Relaxed structures: CaRhAg

In CaRhAg, every Rh atom was replaced by Ni, Cu or Au. Each began in the structure of CaRhAg, and the atoms and the lattice relaxed within its symmetry.

CaRhAg (Imma), relaxed in PBEsol:
{"group": "Imma", "cell": {"a": 5.403, "b": 5.434, "c": 7.706}, "sites": [["Ag", "4a", 0, 0, 0], ["Ca", "4e", 0, 0.25, 0.6173], ["Rh", "4c", 0.25, 0.25, 0.25]]}

CaRhAg (Imma), relaxed in r2SCAN+rVV10:
{"group": "Imma", "cell": {"a": 5.435, "b": 5.44, "c": 7.733}, "sites": [["Ag", "4a", 0, 0, 0], ["Ca", "4e", 0, 0.25, 0.6173], ["Rh", "4c", 0.25, 0.25, 0.25]]}

CaNiAg (Imma), relaxed in PBEsol:
{"group": "Imma", "cell": {"a": 5.271, "b": 5.472, "c": 7.401}, "sites": [["Ag", "4a", 0, 0, 0], ["Ca", "4e", 0, 0.25, 0.3838], ["Ni", "4d", 0.25, 0.25, 0.75]]}

CaNiAg (Imma), relaxed in r2SCAN+rVV10:
{"group": "Imma", "cell": {"a": 5.279, "b": 5.533, "c": 7.396}, "sites": [["Ag", "4a", 0, 0, 0], ["Ca", "4e", 0, 0.25, 0.3851], ["Ni", "4d", 0.25, 0.25, 0.75]]}

CaCuAg (Imma), relaxed in PBEsol:
{"group": "Imma", "cell": {"a": 5.339, "b": 5.614, "c": 7.595}, "sites": [["Ag", "4a", 0, 0, 0], ["Ca", "4e", 0, 0.25, 0.3805], ["Cu", "4d", 0.25, 0.25, 0.75]]}

CaCuAg (Imma), relaxed in r2SCAN+rVV10:
{"group": "Imma", "cell": {"a": 5.344, "b": 5.648, "c": 7.649}, "sites": [["Ag", "4a", 0, 0, 0], ["Ca", "4e", 0, 0.25, 0.3809], ["Cu", "4d", 0.25, 0.25, 0.75]]}

CaAuAg (Imma), relaxed in PBEsol:
{"group": "Imma", "cell": {"a": 5.571, "b": 5.586, "c": 8.032}, "sites": [["Ag", "4d", 0.25, 0.25, 0.75], ["Au", "4b", 0, 0, 0.5], ["Ca", "4e", 0, 0.25, 0.1273]]}

CaAuAg (Imma), relaxed in r2SCAN+rVV10:
{"group": "Imma", "cell": {"a": 5.564, "b": 5.7, "c": 7.998}, "sites": [["Ag", "4d", 0.25, 0.25, 0.75], ["Au", "4a", 0, 0, 0], ["Ca", "4e", 0, 0.25, 0.3736]]}

CaAuAg (Imma), held on the lattice of CaRhAg, relaxed in r2SCAN:
{"group": "Imma", "cell": {"a": 5.459, "b": 5.471, "c": 7.766}, "sites": [["Ag", "4a", 0, 0, 0], ["Au", "4c", 0.25, 0.25, 0.25], ["Ca", "4e", 0, 0.25, 0.6223]]}

CaAuAg (Imma), held on the lattice of CaRhAg, relaxed in PBEsol:
{"group": "Imma", "cell": {"a": 5.403, "b": 5.435, "c": 7.706}, "sites": [["Ag", "4a", 0, 0, 0], ["Au", "4c", 0.25, 0.25, 0.25], ["Ca", "4e", 0, 0.25, 0.6226]]}

CaAuAg (Imma), held on the lattice of CaRhAg, relaxed in r2SCAN+rVV10:
{"group": "Imma", "cell": {"a": 5.435, "b": 5.44, "c": 7.733}, "sites": [["Ag", "4a", 0, 0, 0], ["Au", "4c", 0.25, 0.25, 0.25], ["Ca", "4e", 0, 0.25, 0.6224]]}
